Relaxed structures: TaNbC2

Films of TaNbC2 with (11-20) faces were cut to different thicknesses. Each has the bulk's composition, and bare surfaces. The in-plane lattice was held at the bulk's, and all atoms relaxed.

The (11-20) surface of TaNbC2 (P-6m2), 4.5 Å film, relaxed in LDA:
12
Lattice="5.6817 0 0 0 5.2107 0 0 0 16.0084" pbc="T T F"
Ta 0 4.488 6.632
Nb 2.841 4.489 6.608
C 1.422 0.732 6.725
C 4.26 0.732 6.725
Ta 0 1.716 8.004
Nb 2.841 1.719 8.004
C 1.412 3.474 8.004
C 4.269 3.474 8.004
C 1.422 0.732 9.283
C 4.26 0.732 9.283
Ta 0 4.488 9.376
Nb 2.841 4.489 9.401

The (11-20) surface of TaNbC2 (P-6m2), 6.0 Å film, relaxed in LDA:
16
Lattice="5.6817 0 0 0 5.2107 0 0 0 17.5126" pbc="T T F"
Ta 0 4.493 6.632
Nb 2.841 4.505 6.563
C 1.426 0.716 6.807
C 4.256 0.716 6.807
C 1.418 3.476 7.94
C 4.264 3.476 7.94
Ta 0 1.732 8.015
Nb 2.841 1.73 8.031
Ta 0 4.337 9.497
Nb 2.841 4.335 9.482
C 1.418 0.87 9.573
C 4.264 0.87 9.573
C 1.426 3.321 10.706
C 4.256 3.321 10.706
Ta 0 1.888 10.881
Nb 2.841 1.9 10.95

The (11-20) surface of TaNbC2 (P-6m2), 7.5 Å film, relaxed in LDA:
20
Lattice="5.6817 0 0 0 5.2107 0 0 0 19.0168" pbc="T T F"
Ta 0 4.492 6.649
Nb 2.841 4.512 6.555
C 1.425 0.729 6.75
C 4.256 0.729 6.75
C 1.422 3.477 7.95
C 4.26 3.477 7.95
Ta 0 1.706 8.006
Nb 2.841 1.716 7.995
C 1.42 0.866 9.508
C 4.262 0.866 9.508
Nb 2.841 4.343 9.508
Ta 0 4.351 9.508
Ta 0 1.706 11.01
Nb 2.841 1.716 11.022
C 1.422 3.477 11.067
C 4.26 3.477 11.067
C 1.425 0.729 12.267
C 4.256 0.729 12.267
Ta 0 4.492 12.368
Nb 2.841 4.512 12.462

The (11-20) surface of TaNbC2 (P-6m2), 9.0 Å film, relaxed in LDA:
24
Lattice="5.6817 0 0 0 5.2107 0 0 0 20.521" pbc="T T F"
Ta 0 4.501 6.646
Nb 2.841 4.524 6.555
C 1.424 0.736 6.746
C 4.258 0.736 6.746
C 1.42 3.469 7.945
C 4.262 3.469 7.945
Ta 0 1.708 8.014
Nb 2.841 1.714 8.004
C 1.418 0.866 9.524
C 4.264 0.866 9.524
Ta 0 4.344 9.491
Nb 2.841 4.333 9.47
Ta 0 1.739 11.03
C 1.418 3.471 10.997
C 4.264 3.471 10.997
Nb 2.841 1.728 11.051
Ta 0 4.314 12.507
Nb 2.841 4.319 12.517
C 1.42 0.864 12.576
C 4.262 0.864 12.576
C 1.424 3.341 13.775
C 4.258 3.341 13.775
Ta 0 1.896 13.875
Nb 2.841 1.918 13.966
